Relaxed structures: MoTaSe2S2

The amount of Sb in MoTaSe2S2 was varied, by putting it in place of one Ta atom in cells of 54 and 24 atoms. In each cell the atoms and the lattice relaxed.

Sb substituting for Ta in MoTaSe2S2 (P-6m2), 11.1% Sb, relaxed in PBE+D3(BJ) (VASP):
{"group": "P-6m2", "cell": {"a": 9.884, "c": 12.39}, "sites": [["Mo", "3j", 0.111, 0.2221, 0], ["Mo", "3j", 0.1111, 0.5555, 0], ["Mo", "3j", 0.4447, 0.2223, 0], ["S", "2g", 0, 0, 0.1226], ["S", "2h", "1/3", "2/3", 0.1224], ["S", "2i", "2/3", "1/3", 0.1229], ["S", "12o", 0.3334, 0.0002, 0.1226], ["Sb", "1b", 0, 0, 0.5], ["Se", "6n", 0.1141, 0.557, 0.3551], ["Se", "6n", 0.1185, 0.237, 0.3573], ["Se", "6n", 0.4411, 0.2206, 0.3633], ["Ta", "1d", "1/3", "2/3", 0.5], ["Ta", "1f", "2/3", "1/3", 0.5], ["Ta", "6m", 0.0071, 0.3459, 0.5]]}

Sb substituting for Ta in MoTaSe2S2 (P-6m2), 25% Sb, relaxed in PBE+D3(BJ) (VASP):
{"group": "P-6m2", "cell": {"a": 6.594, "c": 12.502}, "sites": [["Mo", "1e", "2/3", "1/3", 0], ["Mo", "3j", 0.1667, 0.3334, 0], ["S", "2g", 0, 0, 0.1215], ["S", "6n", 0.5002, 0.0004, 0.1215], ["Sb", "1b", 0, 0, 0.5], ["Se", "2i", "2/3", "1/3", 0.3653], ["Se", "6n", 0.1785, 0.3569, 0.3523], ["Ta", "3k", 0.0103, 0.5052, 0.5]]}
